Relaxed structures: Ga2S3

Films of Ga2S3 with (11-20) faces were cut to different thicknesses. Each has the bulk's composition, and bare surfaces. The in-plane lattice was held at the bulk's, and all atoms relaxed.

Ga2S3 (R-3), relaxed in r2SCAN:
{"group": "R-3", "cell": {"a": 6.113, "c": 17.377}, "sites": [["Ga", "3a", 0, 0, 0], ["Ga", "3b", 0, 0, 0.5], ["Ga", "6c", 0, 0, 0.3178], ["S", "18f", 0.0118, 0.6546, 0.2553]]}

Ga2S3 (R-3), relaxed in r2SCAN+rVV10:
{"group": "R-3", "cell": {"a": 6.09, "c": 17.262}, "sites": [["Ga", "3a", 0, 0, 0], ["Ga", "3b", 0, 0, 0.5], ["Ga", "6c", 0, 0, 0.3175], ["S", "18f", 0.0105, 0.356, 0.2546]]}

The (11-20) surface of Ga2S3 (R-3), 6.2 Å film, relaxed in r2SCAN (doubtful: the cells may differ in a second way, such as a distortion that only some of them made, so their differences needn't come from the stated change):
20
Lattice="9.1304 0.0179 0 -0.9593 6.7143 0 0 0 18.3805" pbc="T T F"
S 4.586 5.734 5.963
S 0.889 3.795 6.269
Ga 2.814 4.739 6.728
S 8.633 0.524 6.81
Ga 6.098 5.832 7.731
Ga 1.103 0.723 8.341
Ga -0.169 3.656 8.285
S 3.432 1.094 8.372
S 6.654 3.578 8.374
S 3.245 4.511 8.89
S -0.119 5.569 9.491
S 0.654 2.272 10.009
Ga 2.983 2.643 10.04
S 5.603 6.52 10.006
Ga 3.296 6.424 10.095
Ga 6.159 4.266 10.65
S 4.583 2.86 11.57
Ga 0.312 5.342 11.653
S 2.237 6.286 12.111
S 7.671 4.365 12.417

The (11-20) surface of Ga2S3 (R-3), 6.2 Å film, relaxed in PBE (doubtful: the cells may differ in a second way, such as a distortion that only some of them made, so their differences needn't come from the stated change):
20
Lattice="9.2393 0.0001 0 -0.984 6.8015 0 0 0 18.3805" pbc="T T F"
S 4.637 5.895 5.926
S 0.847 4.041 6.223
Ga 2.83 4.902 6.68
S 8.724 0.556 6.807
Ga 6.153 5.92 7.731
S 6.747 3.636 8.332
Ga -0.164 3.813 8.275
Ga 1.084 0.748 8.365
S 3.443 1.01 8.395
S 3.422 4.494 8.808
S -0.279 5.708 9.573
S 0.685 2.391 9.986
Ga 3.044 2.653 10.016
S 5.636 6.566 10.048
Ga 3.307 6.389 10.106
Ga 6.23 4.282 10.65
S 4.643 2.845 11.574
Ga 0.313 5.301 11.7
S 2.297 6.162 12.158
S 7.746 4.307 12.455

The (11-20) surface of Ga2S3 (R-3), 6.2 Å film, relaxed in r2SCAN+rVV10 (doubtful: the cells may differ in a second way, such as a distortion that only some of them made, so their differences needn't come from the stated change):
20
Lattice="9.0864 0.031 0 -0.9449 6.6767 0 0 0 18.3805" pbc="T T F"
S 4.566 5.717 5.975
S 0.897 3.736 6.281
Ga 2.805 4.709 6.745
S 8.592 0.54 6.806
Ga 6.077 5.813 7.737
Ga 1.113 0.72 8.328
Ga -0.173 3.608 8.289
S 3.429 1.115 8.356
S 6.61 3.552 8.374
S 3.232 4.501 8.907
S -0.106 5.529 9.474
S 0.642 2.239 10.025
S 5.602 6.51 10.006
Ga 2.958 2.633 10.052
Ga 3.299 6.423 10.092
Ga 6.135 4.248 10.644
S 4.565 2.845 11.574
Ga 0.321 5.322 11.636
S 2.229 6.294 12.099
S 7.646 4.344 12.406

The (11-20) surface of Ga2S3 (R-3), 9.3 Å film, relaxed in r2SCAN (doubtful: the cells may differ in a second way, such as a distortion that only some of them made, so their differences needn't come from the stated change):
30
Lattice="9.1304 0.0179 0 -0.9593 6.7143 0 0 0 21.4683" pbc="T T F"
S 2.717 3.313 6.31
S 5.277 5.881 6.281
S 8.722 1.859 6.633
Ga 4.354 4.263 7.484
Ga 6.851 6.641 7.614
Ga 1.689 1.951 7.718
Ga 8.182 3.474 8.248
S -0.296 5.607 8.28
S 6.033 3.057 8.681
S 3.507 1.249 8.976
S 3.317 4.647 9.627
S 0.483 2.344 9.753
S 6.052 6.676 9.796
Ga 0 0 10.734
Ga 4.565 0.009 10.734
Ga 5.487 4.224 10.654
Ga 2.684 2.509 10.814
S 2.119 0.056 11.672
S 7.688 4.388 11.716
S 4.854 2.086 11.841
S 4.664 5.483 12.492
S 2.138 3.675 12.788
S 8.467 1.125 13.188
Ga -0.011 3.258 13.22
Ga 6.482 4.781 13.751
Ga 1.32 0.091 13.854
Ga 3.818 2.47 13.984
S -0.551 4.873 14.835
S 2.894 0.851 15.188
S 5.454 3.419 15.158

The (11-20) surface of Ga2S3 (R-3), 9.3 Å film, relaxed in PBE (doubtful: the cells may differ in a second way, such as a distortion that only some of them made, so their differences needn't come from the stated change):
30
Lattice="9.2393 0.0001 0 -0.984 6.8015 0 0 0 21.4683" pbc="T T F"
S 5.358 5.908 6.217
S 2.749 3.335 6.26
S 8.817 1.859 6.601
Ga 4.404 4.295 7.447
Ga 6.932 6.69 7.577
Ga 1.695 1.989 7.698
Ga 8.254 3.49 8.238
S -0.317 5.667 8.265
S 6.081 3.049 8.67
S 3.54 1.28 8.97
S 3.357 4.703 9.607
S 0.483 2.373 9.745
S 6.112 6.726 9.784
Ga 5.541 4.294 10.625
Ga 0 0 10.734
Ga 4.62 0 10.734
Ga 2.715 2.508 10.844
S 2.143 0.076 11.684
S 7.773 4.429 11.724
S 4.899 2.098 11.861
S 4.715 5.521 12.499
S 2.174 3.752 12.798
S 8.572 1.135 13.203
Ga 0.002 3.311 13.231
Ga 6.561 4.813 13.77
Ga 1.324 0.112 13.891
Ga 3.852 2.507 14.022
S -0.561 4.943 14.868
S 5.506 3.467 15.209
S 2.897 0.893 15.251

The (11-20) surface of Ga2S3 (R-3), 9.3 Å film, relaxed in r2SCAN+rVV10 (doubtful: the cells may differ in a second way, such as a distortion that only some of them made, so their differences needn't come from the stated change):
30
Lattice="9.0864 0.031 0 -0.9449 6.6767 0 0 0 21.4683" pbc="T T F"
S 2.687 3.306 6.322
S 5.238 5.871 6.295
S 8.671 1.871 6.638
Ga 4.324 4.247 7.497
Ga 6.81 6.63 7.627
Ga 1.678 1.928 7.726
Ga 8.148 3.479 8.258
S -0.283 5.596 8.302
S 6.005 3.044 8.684
S 3.506 1.244 8.966
S 3.285 4.623 9.631
S 0.475 2.33 9.766
S 6.014 6.649 9.806
Ga 0 0 10.734
Ga 4.543 0.015 10.734
Ga 5.463 4.204 10.659
Ga 2.679 2.504 10.809
S 2.127 0.058 11.663
S 7.666 4.378 11.702
S 4.856 2.084 11.838
S 4.636 5.464 12.502
S 2.136 3.663 12.785
S 8.425 1.111 13.166
Ga -0.006 3.228 13.211
Ga 6.464 4.78 13.742
Ga 1.332 0.078 13.841
Ga 3.818 2.46 13.972
S -0.529 4.837 14.831
S 5.455 3.402 15.147
S 2.903 0.837 15.173

The (11-20) surface of Ga2S3 (R-3), 12.4 Å film, relaxed in r2SCAN (doubtful: the cells may differ in a second way, such as a distortion that only some of them made, so their differences needn't come from the stated change):
40
Lattice="9.1304 0.0179 0 -0.9593 6.7143 0 0 0 24.5561" pbc="T T F"
S 3.537 3.555 5.873
S 5.467 6.475 6.406
S -0.013 2.073 6.534
Ga 2.197 2.341 7.042
S 0.097 5.478 7.134
Ga 8.395 0.034 7.393
Ga 4.717 4.683 7.442
Ga 8.501 3.67 8.12
S 6.282 3.504 8.791
S 2.84 1.428 8.92
S 3.152 5.102 9.213
S 7.745 0.281 9.651
S 0.323 3.319 10.204
Ga 2.774 3.181 10.424
Ga 6.369 4.95 10.602
Ga 4.026 0.04 10.861
Ga 0.161 1.192 11.004
S 4.786 2.12 11.408
S 0.934 6.576 11.751
S 4.654 5.442 12.036
S 7.602 4.656 12.52
S 2.193 3.504 12.805
S 8.43 1.264 13.148
Ga 3.925 2.174 13.552
Ga 0.06 3.326 13.695
Ga 5.887 5.148 13.954
Ga 1.312 0.185 14.132
S 3.762 0.047 14.352
S 5.471 3.103 14.905
S -0.025 4.979 15.343
S 1.246 1.938 15.636
S 5.975 6.594 15.765
Ga 3.756 6.428 16.436
Ga 7.539 5.415 17.114
Ga 4.821 3.35 17.163
S 3.029 4.602 17.423
Ga 1.889 1.025 17.514
S 4.099 1.293 18.022
S 6.79 3.623 18.15
S -0.411 6.525 18.683

The (11-20) surface of Ga2S3 (R-3), 12.4 Å film, relaxed in PBE (doubtful: the cells may differ in a second way, such as a distortion that only some of them made, so their differences needn't come from the stated change):
40
Lattice="9.2393 0.0001 0 -0.984 6.8015 0 0 0 24.5561" pbc="T T F"
S 3.603 3.548 5.857
S 5.518 6.535 6.36
S -0.012 2.098 6.488
Ga 2.222 2.351 7.037
S 0.065 5.529 7.044
Ga 8.5 0.012 7.347
Ga 4.781 4.729 7.427
Ga 8.596 3.702 8.092
S 6.35 3.533 8.785
S 2.699 1.376 8.968
S 3.155 5.15 9.177
S 7.85 0.278 9.63
S 0.293 3.402 10.212
Ga 2.793 3.21 10.419
Ga 6.462 5.013 10.593
Ga 4.078 0.03 10.854
Ga 0.187 1.227 10.981
S 4.826 2.138 11.398
S 0.93 6.655 11.76
S 4.69 5.458 12.011
S 7.694 4.744 12.545
S 2.214 3.548 12.796
S 8.541 1.263 13.158
Ga 3.941 2.174 13.575
Ga 0.049 3.37 13.702
Ga 5.921 5.19 13.963
Ga 1.335 0.191 14.137
S 2.85 6.8 14.344
S 5.517 3.123 14.926
S -0.011 5.052 15.379
S 1.429 2.025 15.589
S 6.033 6.669 15.771
Ga 3.788 6.5 16.464
Ga 7.602 5.473 17.129
Ga 4.868 3.389 17.209
Ga 1.905 1.05 17.519
S 3.079 4.674 17.512
S 4.139 1.302 18.068
S 6.865 3.668 18.196
S -0.459 6.654 18.699

The (11-20) surface of Ga2S3 (R-3), 12.4 Å film, relaxed in r2SCAN+rVV10 (doubtful: the cells may differ in a second way, such as a distortion that only some of them made, so their differences needn't come from the stated change):
40
Lattice="9.0864 0.031 0 -0.9449 6.6767 0 0 0 24.5561" pbc="T T F"
S 3.537 3.54 5.877
S 5.437 6.474 6.422
S -0.011 2.078 6.541
Ga 2.196 2.336 7.052
S 0.123 5.476 7.172
Ga 8.349 0.065 7.413
Ga 4.703 4.671 7.45
Ga 8.473 3.676 8.135
S 6.257 3.484 8.792
S 2.83 1.426 8.933
S 3.142 5.081 9.215
S 7.68 0.304 9.66
S 0.326 3.316 10.218
Ga 2.773 3.174 10.441
Ga 6.341 4.926 10.603
Ga 4.014 0.058 10.852
Ga 0.151 1.189 11.005
S 4.791 2.125 11.411
S 0.939 6.541 11.744
S 4.631 5.414 12.041
S 7.581 4.647 12.515
S 2.186 3.489 12.812
S 8.366 1.26 13.145
Ga 3.92 2.165 13.551
Ga 0.057 3.295 13.704
Ga 5.871 5.135 13.953
Ga 1.297 0.179 14.115
S 3.745 0.037 14.339
S 5.477 3.081 14.896
S -0.016 4.949 15.341
S 1.24 1.928 15.623
S 5.955 6.577 15.764
Ga 3.739 6.386 16.421
Ga 4.808 3.32 17.143
Ga 7.509 5.39 17.106
S 3.003 4.555 17.385
Ga 1.875 1.018 17.504
S 4.082 1.276 18.015
S 6.775 3.588 18.134
S -0.411 6.49 18.679
